Pb3Mg2Se2Te3 (Imm2)

This crystal was built from Pb3Sn2Se2Te3 (Imm2; itself made from PbTe by substitution) by replacing Sn by Mg.

Method
The geometry is from r2SCAN (our DFT code, 500 eV cutoff) under symmetry constraints. Single-point runs followed with the hybrid HSE06 (VASP). Values from PBEsol (our DFT code) and the machine-learned potential PET-MAD-S 1.6 follow a separate relaxation.

Computing times, on virtual CPUs of a shared Intel Xeon server
Method | k-points | One run
r2SCAN (our DFT code) | 6×6×6 | 5.1 min on 4 CPUs
PBEsol (our DFT code) | 6×6×6 | 3 min on 2 CPUs
r2SCAN+rVV10 (our DFT code) | 6×6×6 | 3.5 min on 2 CPUs
HSE06 (VASP) | 4×4×4 | not given
PET-MAD-S 1.6 | n/a | under 1 s on 1 CPU
One run is the wall time to compute the 10-atom cell from scratch, at fixed geometry with those k-points, plus any analysis of its bands, orbitals and charges, which differs between methods.

A machine-learned potential finds that this structure, once disturbed, distorts and gains at least 6 meV per atom. Spin-orbit coupling is left out of the properties listed below, though the crystal holds Pb and Te.

Structure
The crystal is orthorhombic (Imm2). Its primitive cell in extended XYZ format, in Å:
10
Lattice="-4.3033 0 0 0 6.2784 0 2.1516 -3.1392 -10.9265" pbc="T T T"
Se 0 0 -0.398
Se -2.152 3.139 -2.137
Mg -2.152 0 -6.459
Mg -2.152 0 -2.086
Te 0 0 -4.305
Te -2.152 3.139 -6.61
Te 0 0 -8.482
Pb 0 3.139 -4.241
Pb 0 3.139 -8.896
Pb 0 3.139 -0.091

Properties
Property | r2SCAN | HSE06 | PBEsol | PET-MAD-S 1.6
Band gap (eV) | 1.18 | 1.31 | 0.79 | n/a
Formation energy (eV/atom) | −0.752 | n/a | −0.608 | −0.762
Volume per atom (Å³) | 29.52 | n/a | 28.53 | 29.54
Harmonic-mean hole mass (m_e) | 0.18 | n/a | n/a | n/a
Highest TO phonon at Γ (cm⁻¹) | 227 | n/a | 225 | 231

In r2SCAN the gap is nearly direct; the valence edge is mainly Te p; the conduction edge is mainly Pb p and Mg s. Local-orbital PBEsol in the program CP2K has no result, as it failed a test of convergence.

Stability
At 0 K, r2SCAN finds it unstable, with imaginary vibration at the zone centre (down to 120i cm⁻¹).